CdZn2Te3 (C222)

This crystal was derived from CdHg2Te3 (C2; itself made from HgTe by substitution) by replacing Hg by Zn.

We optimised the atoms and lattice with plane-wave PBEsol in GPAW, keeping the symmetry. We then ran SCAN (GPAW) on the result. For comparison we relaxed it with the machine-learned potential PET-OMat-S.

Computing times, on virtual CPUs of a shared server
Method | k-points | One run
PBEsol (GPAW) | 10×10×4 | 5.2 min on 4 CPUs
SCAN (GPAW) | 10×10×4 | 11 min on 6 CPUs
PET-OMat-S | n/a | under 1 s on 1 CPU
One run is the wall time to compute the 6-atom cell from scratch, at fixed geometry with those k-points, plus any analysis of its bands, orbitals and charges, which differs between methods.

Spin-orbit coupling is left out of the properties listed below, though the crystal holds Te.

Band gap (eV): PBEsol gives 0.27, SCAN gives 0.61
Formation energy (eV/atom): PBEsol gives −0.278, PET-OMat-S gives −0.341
Volume per atom (Å³): PBEsol gives 26.61, PET-OMat-S gives 28.40
Bulk modulus (GPa): PET-OMat-S gives 43

A sample of this composition has been made, with a cell that fits F-43m (Kosyak et al., 2016).

At 0 K, PET-OMat-S finds no imaginary vibration in a supercell of 24 atoms.

The crystal is orthorhombic (C222). Its primitive cell in fractional coordinates:
a, b, c = 4.381, 4.381, 9.806 Å; α, β, γ = 90°, 90°, 58.03°
Cd 0.4999 0.5001 0.5
Te 0.5 0 0.6805
Te 0 0.5 0.3195
Te 0.5 0.5 0
Zn 0.5 0 0.1578
Zn 0 0.5 0.8422

Zn has 4 Te at 2.65 to 2.68 Å; Cd has 4 Te at 2.82 Å.